Relaxed structures: Fe3Pt2Ni5

The amount of Al in Fe3Pt2Ni5 was varied, by putting it in place of one Ni atom (site 2 of 3) in cells of 40, 20 and 10 atoms. In each cell the atoms and the lattice relaxed.

Fe3Pt2Ni5 (P4/mmm), spin-polarized, relaxed in OFR2 (VASP):
{"group": "P4/mmm", "cell": {"a": 2.583, "c": 17.699}, "sites": [["Fe", "1a", 0, 0, 0], ["Fe", "2g", 0, 0, 0.4046], ["Ni", "1d", 0.5, 0.5, 0.5], ["Ni", "2h", 0.5, 0.5, 0.0946], ["Ni", "2h", 0.5, 0.5, 0.3097], ["Pt", "2g", 0, 0, 0.2022]]}

Al substituting for Ni (site 2 of 3) in Fe3Pt2Ni5 (P4/mmm), 5% Al, spin-polarized, relaxed in PBEsol (our DFT code):
{"group": "I4mm", "cell": {"a": 5.171, "c": 35.343}, "sites": [["Al", "2a", 0, 0, 0.4014], ["Fe", "8c", 0.2478, 0.2478, 0.9533], ["Fe", "8c", 0.2495, 0.2495, 0.2497], ["Fe", "8c", 0.2497, 0.2497, 0.5481], ["Ni", "2a", 0, 0, 0.0007], ["Ni", "2a", 0, 0, 0.0953], ["Ni", "2a", 0, 0, 0.2027], ["Ni", "2a", 0, 0, 0.2972], ["Ni", "2a", 0, 0, 0.5001], ["Ni", "2a", 0, 0, 0.5953], ["Ni", "2a", 0, 0, 0.7028], ["Ni", "2a", 0, 0, 0.796], ["Ni", "2a", 0, 0, 0.9054], ["Ni", "4b", 0, 0.5, 0.0007], ["Ni", "4b", 0, 0.5, 0.0954], ["Ni", "4b", 0, 0.5, 0.2027], ["Ni", "4b", 0, 0.5, 0.2967], ["Ni", "4b", 0, 0.5, 0.4048], ["Pt", "8c", 0.2485, 0.2485, 0.8506], ["Pt", "8c", 0.25, 0.25, 0.149]]}

Al substituting for Ni (site 2 of 3) in Fe3Pt2Ni5 (P4/mmm), 10% Al, spin-polarized, relaxed in PBEsol (our DFT code):
20
Lattice="-2.5952 2.5952 0 -2.5952 -2.5952 0 2.5952 0 17.6385" pbc="T T T"
Ni -1.298 -1.298 1.62
Ni -1.298 1.298 1.636
Pt -2.595 0 3.53
Pt 0 0 3.53
Al -1.298 -1.298 5.352
Ni -1.298 1.298 5.45
Fe -2.595 0 7.203
Fe 0 0 7.203
Ni -1.298 -1.298 8.856
Ni -1.298 1.298 8.864
Fe -2.595 0 10.534
Fe 0 0 10.534
Ni -1.298 -1.298 12.196
Ni -1.298 1.298 12.197
Pt -2.595 0 14.078
Pt 0 0 14.078
Ni -1.298 -1.298 15.964
Ni -1.298 1.298 15.963
Fe -2.595 0 17.617
Fe 0 0 17.617

Al substituting for Ni (site 2 of 3) in Fe3Pt2Ni5 (P4/mmm), 20% Al, spin-polarized, relaxed in PBEsol (our DFT code):
10
Lattice="2.6342 0 0 0 2.6342 0 0 0 17.2895" pbc="T T T"
Ni 1.317 1.317 1.582
Pt 0 0 3.491
Al 1.317 1.317 5.317
Fe 0 0 7.062
Ni 1.317 1.317 8.663
Fe 0 0 10.321
Ni 1.317 1.317 11.941
Pt 0 0 13.796
Ni 1.317 1.317 15.652
Fe 0 0 17.267

Al substituting for Ni (site 2 of 3) in Fe3Pt2Ni5 (P4/mmm), 20% Al, spin-polarized, relaxed in OFR2 (VASP):
10
Lattice="2.6393 0 0 0 2.6393 0 0 0 17.315" pbc="T T T"
Ni 1.32 1.32 1.579
Pt 0 0 3.494
Al 1.32 1.32 5.306
Fe 0 0 7.068
Ni 1.32 1.32 8.681
Fe 0 0 10.338
Ni 1.32 1.32 11.969
Pt 0 0 13.823
Ni 1.32 1.32 15.682
Fe 0 0 17.293
